Relaxed structures: Ta2IrGa3

One point defect at a time was put into Ta2IrGa3: Ga vacancy; Ir vacancy. The perfect cell has 36 atoms. Its lattice was held, and the atoms relaxed.

A neutral Ga vacancy in Ta2IrGa3 (P63/mmc), 36-atom cell, relaxed in r2SCAN (doubtful: the result may have an error that comes from the set-up or the analysis):
{"group": "C2", "cell": {"a": 15.322, "b": 8.846, "c": 9.539, "beta": 122.37}, "sites": [["Ga", "2a", 0, 0.9116, 0], ["Ga", "4c", 0.0783, 0.9609, 0.4997], ["Ga", "4c", 0.0834, 0.5187, 0.5003], ["Ga", "4c", 0.0839, 0.6685, 0.0094], ["Ga", "4c", 0.087, 0.1706, 0.0073], ["Ga", "4c", 0.1603, 0.2543, 0.5024], ["Ga", "4c", 0.161, 0.4158, 0.9857], ["Ga", "4c", 0.2442, 0.1706, 0.9965], ["Ga", "4c", 0.2485, 0.4961, 0.5015], ["Ir", "4c", 0.0765, 0.0803, 0.2521], ["Ir", "4c", 0.0832, 0.6091, 0.7508], ["Ir", "4c", 0.2435, 0.0745, 0.7489], ["Ta", "4c", 0.0586, 0.2565, 0.6768], ["Ta", "4c", 0.0595, 0.4172, 0.1792], ["Ta", "4c", 0.1075, 0.9132, 0.8218], ["Ta", "4c", 0.1121, 0.7465, 0.3207], ["Ta", "4c", 0.2275, 0.9173, 0.1808], ["Ta", "4c", 0.2317, 0.7464, 0.6798]]}

A neutral Ga vacancy in Ta2IrGa3 (P63/mmc), 36-atom cell, relaxed in PBEsol (doubtful: the result may have an error that comes from the set-up or the analysis):
{"group": "C2", "cell": {"a": 15.267, "b": 8.814, "c": 9.505, "beta": 122.37}, "sites": [["Ga", "2a", 0, 0.9118, 0], ["Ga", "4c", 0.0782, 0.9598, 0.4996], ["Ga", "4c", 0.0837, 0.52, 0.5006], ["Ga", "4c", 0.0838, 0.6691, 0.0092], ["Ga", "4c", 0.087, 0.1704, 0.0066], ["Ga", "4c", 0.1598, 0.2553, 0.5022], ["Ga", "4c", 0.1617, 0.4152, 0.9875], ["Ga", "4c", 0.2442, 0.1706, 0.9963], ["Ga", "4c", 0.2483, 0.496, 0.5016], ["Ir", "4c", 0.0775, 0.0812, 0.2523], ["Ir", "4c", 0.0832, 0.6058, 0.7515], ["Ir", "4c", 0.2441, 0.0757, 0.7481], ["Ta", "4c", 0.0587, 0.2549, 0.6768], ["Ta", "4c", 0.0592, 0.4174, 0.1788], ["Ta", "4c", 0.1074, 0.913, 0.8215], ["Ta", "4c", 0.1115, 0.7471, 0.3206], ["Ta", "4c", 0.2276, 0.9177, 0.1807], ["Ta", "4c", 0.2313, 0.7471, 0.68]]}

A neutral Ir vacancy in Ta2IrGa3 (P63/mmc), 36-atom cell, relaxed in r2SCAN (doubtful: the result may have an error that comes from the set-up or the analysis):
{"group": "R-3", "cell": {"a": 8.846, "c": 24.17}, "sites": [["Ga", "18f", 0.0007, 0.8327, 0.9262], ["Ga", "18f", 0.0027, 0.8287, 0.5833], ["Ga", "18f", 0.0038, 0.1729, 0.7527], ["Ir", "3b", 0, 0, 0.5], ["Ir", "6c", 0, 0, 0.1612], ["Ir", "6c", 0, 0, 0.3321], ["Ta", "18f", 0.0012, 0.338, 0.9761], ["Ta", "18f", 0.0014, 0.6729, 0.1428]]}

A neutral Ir vacancy in Ta2IrGa3 (P63/mmc), 36-atom cell, relaxed in PBEsol (doubtful: the result may have an error that comes from the set-up or the analysis):
{"group": "R-3", "cell": {"a": 8.814, "c": 24.084}, "sites": [["Ga", "18f", 0.0008, 0.8332, 0.9271], ["Ga", "18f", 0.0036, 0.8288, 0.5833], ["Ga", "18f", 0.0047, 0.1736, 0.753], ["Ir", "3b", 0, 0, 0.5], ["Ir", "6c", 0, 0, 0.1607], ["Ir", "6c", 0, 0, 0.332], ["Ta", "18f", 0.0013, 0.3396, 0.976], ["Ta", "18f", 0.0014, 0.6725, 0.1428]]}
